Relaxed structures: Ti4C2PSe

In Ti4C2PSe, every C atom was replaced by B, N or O. Each began in the structure of Ti4C2PSe, and the atoms and the lattice relaxed within its symmetry.

Ti4C2PSe (P-6m2), relaxed in vdW-DF3-opt2 (Quantum ESPRESSO):
{"group": "P-6m2", "cell": {"a": 3.208, "c": 11.531}, "sites": [["C", "2i", "2/3", "1/3", 0.2462], ["P", "1a", 0, 0, 0], ["Se", "1d", "1/3", "2/3", 0.5], ["Ti", "2g", 0, 0, 0.3421], ["Ti", "2h", "1/3", "2/3", 0.1467]]}

Ti4C2PSe (P-6m2), relaxed in LDA (CP2K):
{"group": "P-6m2", "cell": {"a": 3.163, "c": 11.394}, "sites": [["C", "2i", "2/3", "1/3", 0.246], ["P", "1a", 0, 0, 0], ["Se", "1d", "1/3", "2/3", 0.5], ["Ti", "2g", 0, 0, 0.3423], ["Ti", "2h", "1/3", "2/3", 0.1467]]}

Ti4B2PSe (P-6m2), relaxed in PBEsol (our DFT code):
{"group": "P-6m2", "cell": {"a": 3.275, "c": 11.596}, "sites": [["B", "2i", "2/3", "1/3", 0.2466], ["P", "1a", 0, 0, 0], ["Se", "1d", "1/3", "2/3", 0.5], ["Ti", "2g", 0, 0, 0.3489], ["Ti", "2h", "1/3", "2/3", 0.1403]]}

Ti4B2PSe (P-6m2), relaxed in LDA (CP2K):
{"group": "P-6m2", "cell": {"a": 3.248, "c": 11.508}, "sites": [["B", "2i", "2/3", "1/3", 0.2466], ["P", "1a", 0, 0, 0], ["Se", "1d", "1/3", "2/3", 0.5], ["Ti", "2g", 0, 0, 0.3489], ["Ti", "2h", "1/3", "2/3", 0.1406]]}

Ti4N2PSe (P-6m2), relaxed in PBEsol (our DFT code):
{"group": "P-6m2", "cell": {"a": 3.16, "c": 11.338}, "sites": [["N", "2i", "2/3", "1/3", 0.2459], ["P", "1a", 0, 0, 0], ["Se", "1d", "1/3", "2/3", 0.5], ["Ti", "2g", 0, 0, 0.3378], ["Ti", "2h", "1/3", "2/3", 0.15]]}

Ti4N2PSe (P-6m2), relaxed in vdW-DF3-opt2 (Quantum ESPRESSO):
{"group": "P-6m2", "cell": {"a": 3.186, "c": 11.355}, "sites": [["N", "2i", "2/3", "1/3", 0.2462], ["P", "1a", 0, 0, 0], ["Se", "1d", "1/3", "2/3", 0.5], ["Ti", "2g", 0, 0, 0.3379], ["Ti", "2h", "1/3", "2/3", 0.1501]]}

Ti4N2PSe (P-6m2), relaxed in LDA (CP2K):
{"group": "P-6m2", "cell": {"a": 3.14, "c": 11.23}, "sites": [["N", "2i", "2/3", "1/3", 0.2459], ["P", "1a", 0, 0, 0], ["Se", "1d", "1/3", "2/3", 0.5], ["Ti", "2g", 0, 0, 0.3379], ["Ti", "2h", "1/3", "2/3", 0.1501]]}

Ti4O2PSe (P-6m2), relaxed in PBEsol (our DFT code):
{"group": "P-6m2", "cell": {"a": 3.213, "c": 11.127}, "sites": [["O", "2i", "2/3", "1/3", 0.2461], ["P", "1a", 0, 0, 0], ["Se", "1d", "1/3", "2/3", 0.5], ["Ti", "2g", 0, 0, 0.336], ["Ti", "2h", "1/3", "2/3", 0.1491]]}

Ti4O2PSe (P-6m2), relaxed in LDA (CP2K):
{"group": "P-6m2", "cell": {"a": 3.193, "c": 10.99}, "sites": [["O", "2i", "2/3", "1/3", 0.2461], ["P", "1a", 0, 0, 0], ["Se", "1d", "1/3", "2/3", 0.5], ["Ti", "2g", 0, 0, 0.3355], ["Ti", "2h", "1/3", "2/3", 0.1499]]}

Ti4O2PSe (P-6m2), held on the lattice of Ti4C2PSe, relaxed in r2SCAN (our DFT code):
{"group": "P-6m2", "cell": {"a": 3.227, "c": 11.532}, "sites": [["O", "2i", "2/3", "1/3", 0.2456], ["P", "1a", 0, 0, 0], ["Se", "1d", "1/3", "2/3", 0.5], ["Ti", "2g", 0, 0, 0.3367], ["Ti", "2h", "1/3", "2/3", 0.147]]}

Ti4O2PSe (P-6m2), held on the lattice of Ti4C2PSe, relaxed in PBEsol (our DFT code):
{"group": "P-6m2", "cell": {"a": 3.186, "c": 11.497}, "sites": [["O", "2i", "2/3", "1/3", 0.2455], ["P", "1a", 0, 0, 0], ["Se", "1d", "1/3", "2/3", 0.5], ["Ti", "2g", 0, 0, 0.337], ["Ti", "2h", "1/3", "2/3", 0.1475]]}

Ti4O2PSe (P-6m2), held on the lattice of Ti4C2PSe, relaxed in LDA (CP2K):
{"group": "P-6m2", "cell": {"a": 3.163, "c": 11.394}, "sites": [["O", "2i", "2/3", "1/3", 0.2456], ["P", "1a", 0, 0, 0], ["Se", "1d", "1/3", "2/3", 0.5], ["Ti", "2g", 0, 0, 0.3364], ["Ti", "2h", "1/3", "2/3", 0.1483]]}
